Relaxed structures from a DFT study of interstitial Na in GeSi (F-43m)

They can include metastable forms and reference structures, such as a clean host or a free molecule. Learned potentials proposed many of the starting structures, and made any amorphous part.

A periodic cell (Ge27NaSi27, charge +1), relaxed in r2SCAN:
55
Lattice="-8.3202 0 8.3202 0 8.3202 8.3202 -8.3202 8.3202 0" pbc="T T T"
Ge -2.76 2.755 0.013
Ge -5.553 5.546 0.01
Ge -5.544 2.773 2.779
Ge -0.008 2.756 2.764
Ge -8.313 5.546 2.769
Ge -2.775 5.542 2.778
Ge -11.086 8.321 2.769
Ge -5.558 8.303 2.765
Si -4.16 4.165 4.162
Si -6.93 6.928 4.162
Si -9.716 9.716 4.159
Ge -2.777 2.774 5.545
Ge -5.546 5.542 5.547
Ge -8.32 8.322 5.524
Ge -8.311 2.756 5.562
Ge -11.006 5.627 5.637
Ge -13.874 8.322 5.557
Ge -2.761 8.302 5.561
Ge -5.616 11.012 5.62
Ge -8.326 13.866 5.556
Si -6.927 4.16 6.929
Si -4.159 6.927 6.932
Si -12.483 9.717 6.926
Si -9.714 12.483 6.928
Si -9.65 6.996 6.993
Si -6.98 9.664 6.982
Ge -5.559 2.757 8.313
Ge -8.321 5.515 8.322
Ge -2.766 5.547 8.315
Ge -11.12 8.322 8.323
Ge -5.521 8.322 8.321
Ge -8.321 11.113 8.322
Ge -8.318 16.625 8.324
Si -6.994 6.998 9.649
Si -9.713 4.16 9.717
Si -12.481 6.927 9.713
Si -15.257 9.701 9.706
Si -9.661 9.664 9.662
Si -4.157 9.715 9.719
Si -12.488 12.481 9.664
Si -6.927 12.482 9.716
Si -9.707 15.251 9.71
Ge -5.636 5.63 11.004
Ge -11.024 11.014 11.024
Ge -8.323 8.323 11.122
Si -9.71 6.927 12.484
Si -12.479 9.653 12.484
Si -6.924 9.715 12.486
Si -15.296 12.48 12.474
Na -12.482 12.49 12.484
Si -9.662 12.479 12.491
Si -12.48 15.294 12.482
Si -9.701 9.7 15.262
Si -12.47 12.479 15.303
Si -15.252 15.251 15.256

A periodic cell (Ge27NaSi27, charge +1), relaxed in r2SCAN:
55
Lattice="-8.3202 0 8.3202 0 8.3202 8.3202 -8.3202 8.3202 0" pbc="T T T"
Ge -5.539 5.542 0.047
Ge -0.049 0.042 0.052
Ge -2.714 2.707 0.065
Ge -2.728 0.043 2.729
Ge -0.061 2.709 2.718
Ge -5.55 2.777 2.781
Ge -8.316 5.543 2.783
Ge -2.782 5.546 2.784
Ge -5.546 8.309 2.785
Si -4.162 4.161 4.165
Si -6.931 6.93 4.167
Si -9.709 9.703 4.189
Ge -8.318 2.777 5.548
Ge -5.547 5.538 5.55
Ge -0.045 5.544 5.541
Ge -2.784 8.31 5.547
Ge -5.548 11.05 5.549
Ge -5.549 0.047 5.55
Ge -2.778 2.776 5.552
Ge -11.053 5.542 5.558
Ge -8.312 8.308 5.552
Si -6.933 4.163 6.935
Si -9.7 6.947 6.947
Si -4.164 6.931 6.933
Si -12.471 9.721 6.947
Si -6.943 9.704 6.943
Si -9.715 12.479 6.944
Ge -5.547 2.777 8.319
Ge -8.315 5.546 8.315
Ge -2.781 5.544 8.317
Ge -11.091 8.323 8.326
Ge -5.551 8.31 8.313
Ge -8.322 11.093 8.323
Si -9.707 4.192 9.71
Si -12.47 6.948 9.719
Si -6.947 6.949 9.7
Si -15.23 9.704 9.709
Si -9.709 9.719 9.709
Si -4.188 9.703 9.712
Si -12.475 12.478 9.702
Si -6.942 12.478 9.718
Si -9.708 15.233 9.711
Ge -5.557 5.544 11.051
Ge -8.326 8.324 11.091
Ge -11.096 11.094 11.096
Si -15.341 12.396 12.396
Si -12.41 15.33 12.412
Si -9.716 6.949 12.472
Si -12.474 9.702 12.475
Si -6.946 9.72 12.473
Si -9.702 12.477 12.476
Na -13.871 13.862 13.869
Si -9.706 9.703 15.231
Si -12.393 12.393 15.346
Si -15.326 15.33 15.331

A periodic cell (Ge64NaSi64, charge +1), relaxed in r2SCAN:
129
Lattice="-11.0936 0 11.0936 0 11.0936 11.0936 -11.0936 11.0936 0" pbc="T T T"
Ge -0.002 0.001 0.003
Ge -2.772 2.771 0.002
Ge -5.536 5.536 0.016
Ge -8.331 8.331 0.018
Ge -2.772 0 2.773
Ge -5.543 2.772 2.774
Ge -0.001 2.771 2.772
Ge -8.319 5.546 2.778
Ge -2.773 5.543 2.774
Ge -11.094 8.323 2.774
Ge -5.546 8.319 2.778
Ge -8.323 11.093 2.774
Si -4.16 4.16 4.161
Si -6.933 6.932 4.163
Si -9.706 9.705 4.162
Si -12.48 12.479 4.159
Ge -5.537 0.014 5.538
Ge -8.319 2.777 5.548
Ge -2.774 2.773 5.544
Ge -11.089 5.547 5.549
Ge -5.547 5.546 5.547
Ge -0.015 5.536 5.537
Ge -13.85 8.33 5.536
Ge -8.32 8.319 5.547
Ge -2.777 8.319 5.547
Ge -11.094 11.094 5.544
Ge -5.548 11.088 5.549
Ge -8.331 13.849 5.536
Si -6.933 4.161 6.934
Si -9.703 6.932 6.934
Si -4.162 6.932 6.933
Si -12.47 9.707 6.934
Si -6.933 9.702 6.934
Si -15.253 12.488 6.934
Si -9.707 12.47 6.934
Si -12.489 15.251 6.934
Ge -8.332 0.016 8.333
Ge -11.094 2.773 8.324
Ge -5.547 2.777 8.32
Ge -13.85 5.535 8.331
Ge -8.32 5.546 8.321
Ge -2.778 5.547 8.32
Ge -11.088 8.319 8.32
Ge -5.546 8.319 8.321
Ge -0.017 8.331 8.332
Ge -13.852 11.108 8.309
Ge -8.32 11.088 8.32
Ge -2.773 11.093 8.324
Ge -5.535 13.849 8.331
Ge -11.109 13.851 8.309
Ge -16.556 8.401 8.403
Ge -8.401 16.555 8.403
Si -9.706 4.16 9.707
Si -12.471 6.933 9.708
Si -6.934 6.933 9.704
Si -9.707 9.706 9.707
Si -4.161 9.705 9.706
Si -18.026 12.488 9.709
Si -12.48 12.479 9.711
Si -6.934 12.47 9.708
Si -15.254 15.253 9.707
Si -12.489 18.025 9.709
Si -15.193 9.764 9.766
Si -9.765 15.192 9.766
Ge -8.323 2.773 11.095
Ge -11.094 5.543 11.094
Ge -5.548 5.547 11.09
Ge -13.851 8.308 11.109
Ge -8.32 8.319 11.089
Ge -2.774 8.323 11.094
Ge -16.65 11.107 11.108
Ge -11.093 11.092 11.094
Ge -5.543 11.094 11.095
Ge -13.869 13.868 11.091
Ge -8.308 13.851 11.11
Ge -11.107 16.65 11.108
Si -12.48 4.159 12.481
Si -15.252 6.933 12.489
Si -9.707 6.933 12.471
Si -18.025 9.707 12.49
Si -12.48 9.709 12.481
Si -6.934 9.707 12.471
Si -20.8 12.479 12.481
Si -15.248 12.478 12.479
Si -9.71 12.479 12.481
Si -4.159 12.479 12.481
Si -12.479 15.247 12.479
Si -18.026 15.251 12.472
Si -6.933 15.251 12.49
Si -15.252 18.025 12.471
Si -9.708 18.025 12.49
Si -12.48 20.799 12.481
Ge -8.331 5.535 13.851
Ge -11.108 8.308 13.853
Ge -5.536 8.33 13.85
Ge -13.868 11.091 13.869
Ge -8.308 11.108 13.853
Ge -16.651 13.85 13.852
Ge -11.091 13.868 13.869
Ge -13.851 16.65 13.851
Si -9.764 9.764 15.194
Si -12.478 12.478 15.249
Si -15.192 15.192 15.193
Si -18.026 18.025 15.2
Si -12.488 6.933 15.253
Si -15.253 9.706 15.254
Si -18.026 12.47 15.253
Si -6.933 12.488 15.253
Si -20.802 15.25 15.252
Si -9.706 15.253 15.255
Si -12.47 18.024 15.253
Si -15.251 20.8 15.252
Ge -8.402 8.401 16.558
Ge -16.556 16.556 16.557
Ge -11.107 11.107 16.651
Ge -13.851 13.85 16.651
Si -12.488 9.707 18.026
Si -15.252 12.47 18.027
Si -9.708 12.488 18.027
Si -18.025 15.198 18.026
Si -12.471 15.251 18.027
Si -20.853 18.026 18.029
Na -18.026 18.027 18.027
Si -15.199 18.025 18.026
Si -18.028 20.852 18.029
Si -12.48 12.479 20.801
Si -15.251 15.25 20.803
Si -20.803 20.801 20.804
Si -18.027 18.026 20.855

A periodic cell (Ge27NaSi27, charge +1), relaxed in HSE06:
55
Lattice="-8.3202 0 8.3202 0 8.3202 8.3202 -8.3202 8.3202 0" pbc="T T T"
Ge -2.76 2.755 0.013
Ge -5.553 5.546 0.01
Ge -5.544 2.773 2.779
Ge -0.008 2.756 2.764
Ge -8.313 5.546 2.769
Ge -2.775 5.542 2.778
Ge -11.086 8.321 2.769
Ge -5.558 8.303 2.765
Si -4.16 4.165 4.162
Si -6.93 6.928 4.162
Si -9.716 9.716 4.159
Ge -2.777 2.774 5.545
Ge -5.546 5.542 5.547
Ge -8.32 8.322 5.524
Ge -8.311 2.756 5.562
Ge -11.006 5.627 5.637
Ge -13.874 8.322 5.557
Ge -2.761 8.302 5.561
Ge -5.616 11.012 5.62
Ge -8.326 13.866 5.556
Si -6.927 4.16 6.929
Si -4.159 6.927 6.932
Si -12.483 9.717 6.926
Si -9.714 12.483 6.928
Si -9.65 6.996 6.993
Si -6.98 9.664 6.982
Ge -5.559 2.757 8.313
Ge -8.321 5.515 8.322
Ge -2.766 5.547 8.315
Ge -11.12 8.322 8.323
Ge -5.521 8.322 8.321
Ge -8.321 11.113 8.322
Ge -8.318 16.625 8.324
Si -6.994 6.998 9.649
Si -9.713 4.16 9.717
Si -12.481 6.927 9.713
Si -15.257 9.701 9.706
Si -9.661 9.664 9.662
Si -4.157 9.715 9.719
Si -12.488 12.481 9.664
Si -6.927 12.482 9.716
Si -9.707 15.251 9.71
Ge -5.636 5.63 11.004
Ge -11.024 11.014 11.024
Ge -8.323 8.323 11.122
Si -9.71 6.927 12.484
Si -12.479 9.653 12.484
Si -6.924 9.715 12.486
Si -15.296 12.48 12.474
Na -12.482 12.49 12.484
Si -9.662 12.479 12.491
Si -12.48 15.294 12.482
Si -9.701 9.7 15.262
Si -12.47 12.479 15.303
Si -15.252 15.251 15.256

A periodic cell (Ge27NaSi27, net moment 1 μB), relaxed in HSE06:
55
Lattice="-8.3202 0 8.3202 0 8.3202 8.3202 -8.3202 8.3202 0" pbc="T T T"
Ge -2.762 2.754 0.013
Ge -5.552 5.544 0.011
Ge -5.546 2.769 2.777
Ge -8.313 5.544 2.77
Ge -2.776 5.538 2.779
Ge -11.086 8.319 2.769
Ge -5.555 8.301 2.768
Ge -8.328 11.074 2.767
Si -4.161 4.165 4.162
Si -6.928 6.933 4.161
Si -9.714 9.718 4.161
Ge -5.545 5.538 5.546
Ge -8.317 8.316 5.526
Ge -11.095 11.091 5.548
Ge -8.311 2.754 5.559
Ge -11.003 5.622 5.64
Ge -13.874 8.319 5.556
Ge -2.764 8.302 5.558
Ge -5.618 11.003 5.624
Ge -8.327 13.864 5.555
Si -6.927 4.162 6.929
Si -4.158 6.933 6.929
Si -12.482 9.718 6.928
Si -9.712 12.488 6.931
Si -9.647 7 6.995
Si -6.983 9.668 6.986
Ge -8.322 5.51 8.322
Ge -11.118 8.316 8.326
Ge -5.522 8.316 8.318
Ge -13.877 11.074 8.314
Ge -8.321 11.107 8.322
Ge -11.088 13.865 8.314
Ge -8.319 16.625 8.323
Si -6.996 7.002 9.647
Si -9.712 4.162 9.718
Si -12.482 6.933 9.716
Si -15.256 9.704 9.707
Si -9.657 9.668 9.659
Si -4.159 9.717 9.717
Si -12.487 12.485 9.664
Si -6.929 12.487 9.714
Si -9.706 15.255 9.709
Ge -5.64 5.624 11.001
Ge -11.021 11.003 11.021
Ge -8.325 8.316 11.12
Si -9.712 6.932 12.486
Si -12.48 9.667 12.483
Si -6.926 9.717 12.484
Si -15.296 12.484 12.477
Na -12.481 12.487 12.482
Si -9.663 12.483 12.488
Si -12.481 15.294 12.482
Si -9.703 9.705 15.259
Si -12.473 12.484 15.302
Si -15.253 15.254 15.257

A periodic cell (Ge27NaSi27, charge +1), relaxed in DD-RSH-CAM:
55
Lattice="-8.3202 0 8.3202 0 8.3202 8.3202 -8.3202 8.3202 0" pbc="T T T"
Ge -2.76 2.755 0.013
Ge -5.553 5.546 0.01
Ge -5.544 2.773 2.779
Ge -0.008 2.756 2.764
Ge -8.313 5.546 2.769
Ge -2.775 5.542 2.778
Ge -11.086 8.321 2.769
Ge -5.558 8.303 2.765
Si -4.16 4.165 4.162
Si -6.93 6.928 4.162
Si -9.716 9.716 4.159
Ge -2.777 2.774 5.545
Ge -5.546 5.542 5.547
Ge -8.32 8.322 5.524
Ge -8.311 2.756 5.562
Ge -11.006 5.627 5.637
Ge -13.874 8.322 5.557
Ge -2.761 8.302 5.561
Ge -5.616 11.012 5.62
Ge -8.326 13.866 5.556
Si -6.927 4.16 6.929
Si -4.159 6.927 6.932
Si -12.483 9.717 6.926
Si -9.714 12.483 6.928
Si -9.65 6.996 6.993
Si -6.98 9.664 6.982
Ge -5.559 2.757 8.313
Ge -8.321 5.515 8.322
Ge -2.766 5.547 8.315
Ge -11.12 8.322 8.323
Ge -5.521 8.322 8.321
Ge -8.321 11.113 8.322
Ge -8.318 16.625 8.324
Si -6.994 6.998 9.649
Si -9.713 4.16 9.717
Si -12.481 6.927 9.713
Si -15.257 9.701 9.706
Si -9.661 9.664 9.662
Si -4.157 9.715 9.719
Si -12.488 12.481 9.664
Si -6.927 12.482 9.716
Si -9.707 15.251 9.71
Ge -5.636 5.63 11.004
Ge -11.024 11.014 11.024
Ge -8.323 8.323 11.122
Si -9.71 6.927 12.484
Si -12.479 9.653 12.484
Si -6.924 9.715 12.486
Si -15.296 12.48 12.474
Na -12.482 12.49 12.484
Si -9.662 12.479 12.491
Si -12.48 15.294 12.482
Si -9.701 9.7 15.262
Si -12.47 12.479 15.303
Si -15.252 15.251 15.256

A periodic cell (Ge27NaSi27, net moment 1 μB), relaxed in DD-RSH-CAM:
55
Lattice="-8.3202 0 8.3202 0 8.3202 8.3202 -8.3202 8.3202 0" pbc="T T T"
Ge -2.762 2.754 0.013
Ge -5.552 5.544 0.011
Ge -5.546 2.769 2.777
Ge -8.313 5.544 2.77
Ge -2.776 5.538 2.779
Ge -11.086 8.319 2.769
Ge -5.555 8.301 2.768
Ge -8.328 11.074 2.767
Si -4.161 4.165 4.162
Si -6.928 6.933 4.161
Si -9.714 9.718 4.161
Ge -5.545 5.538 5.546
Ge -8.317 8.316 5.526
Ge -11.095 11.091 5.548
Ge -8.311 2.754 5.559
Ge -11.003 5.622 5.64
Ge -13.874 8.319 5.556
Ge -2.764 8.302 5.558
Ge -5.618 11.003 5.624
Ge -8.327 13.864 5.555
Si -6.927 4.162 6.929
Si -4.158 6.933 6.929
Si -12.482 9.718 6.928
Si -9.712 12.488 6.931
Si -9.647 7 6.995
Si -6.983 9.668 6.986
Ge -8.322 5.51 8.322
Ge -11.118 8.316 8.326
Ge -5.522 8.316 8.318
Ge -13.877 11.074 8.314
Ge -8.321 11.107 8.322
Ge -11.088 13.865 8.314
Ge -8.319 16.625 8.323
Si -6.996 7.002 9.647
Si -9.712 4.162 9.718
Si -12.482 6.933 9.716
Si -15.256 9.704 9.707
Si -9.657 9.668 9.659
Si -4.159 9.717 9.717
Si -12.487 12.485 9.664
Si -6.929 12.487 9.714
Si -9.706 15.255 9.709
Ge -5.64 5.624 11.001
Ge -11.021 11.003 11.021
Ge -8.325 8.316 11.12
Si -9.712 6.932 12.486
Si -12.48 9.667 12.483
Si -6.926 9.717 12.484
Si -15.296 12.484 12.477
Na -12.481 12.487 12.482
Si -9.663 12.483 12.488
Si -12.481 15.294 12.482
Si -9.703 9.705 15.259
Si -12.473 12.484 15.302
Si -15.253 15.254 15.257
